Relaxed structures: Hf2Cu

Films of Hf2Cu with (001) faces were cut to different thicknesses. Each has the bulk's composition, and bare surfaces. The in-plane lattice was held at the bulk's, and all atoms relaxed.

The (001) surface of Hf2Cu (I4/mmm), 5.5 Å film, relaxed in PBEsol:
3
Lattice="3.1373 0 0 0 3.1373 0 0 0 16.4321" pbc="T T F"
Hf 0 0 6.655
Cu 1.569 1.569 8.216
Hf 0 0 9.777

The (001) surface of Hf2Cu (I4/mmm), 11.0 Å film, relaxed in PBEsol:
6
Lattice="3.1373 0 0 0 3.1373 0 0 0 21.9421" pbc="T T F"
Hf 0 0 6.614
Cu 1.569 1.569 8.232
Hf 0 0 9.944
Hf 1.569 1.569 11.998
Cu 0 0 13.71
Hf 1.569 1.569 15.328

The (001) surface of Hf2Cu (I4/mmm), 16.5 Å film, relaxed in PBEsol:
9
Lattice="3.1373 0 0 0 3.1373 0 0 0 27.452" pbc="T T F"
Hf 0 0 6.595
Cu 1.569 1.569 8.227
Hf 0 0 9.948
Hf 1.569 1.569 12.007
Cu 0 0 13.726
Hf 1.569 1.569 15.445
Hf 0 0 17.504
Cu 1.569 1.569 19.225
Hf 0 0 20.857

The (001) surface of Hf2Cu (I4/mmm), 22.0 Å film, relaxed in PBEsol:
12
Lattice="3.1373 0 0 0 3.1373 0 0 0 32.962" pbc="T T F"
Hf 0 0 6.604
Cu 1.569 1.569 8.23
Hf 0 0 9.952
Hf 1.569 1.569 12.011
Cu 0 0 13.723
Hf 1.569 1.569 15.445
Hf 0 0 17.517
Cu 1.569 1.569 19.239
Hf 0 0 20.951
Hf 1.569 1.569 23.01
Cu 0 0 24.732
Hf 1.569 1.569 26.358
